Relaxed structures: TiCrP

In TiCrP, every P atom was replaced by B, Sb or Bi. Each began in the structure of TiCrP, and the atoms and the lattice relaxed within its symmetry.

TiCrBi (P-62m), spin-polarized, unstable to distortion according to a learned potential, relaxed in r2SCAN (VASP) (doubtful):
{"group": "P-62m", "cell": {"a": 7.289, "c": 3.98}, "sites": [["Bi", "1b", 0, 0, 0.5], ["Bi", "2c", "1/3", "2/3", 0], ["Cr", "3f", 0, 0.2586, 0], ["Ti", "3g", 0, 0.5851, 0.5]]}

TiCrB (P-62m), held on the lattice of TiCrP, spin-polarized, relaxed in PBE (GPAW):
{"group": "P-62m", "cell": {"a": 6.408, "c": 3.245}, "sites": [["B", "1b", 0, 0, 0.5], ["B", "2c", "1/3", "2/3", 0], ["Cr", "3f", 0, 0.2488, 0], ["Ti", "3g", 0, 0.5986, 0.5]]}
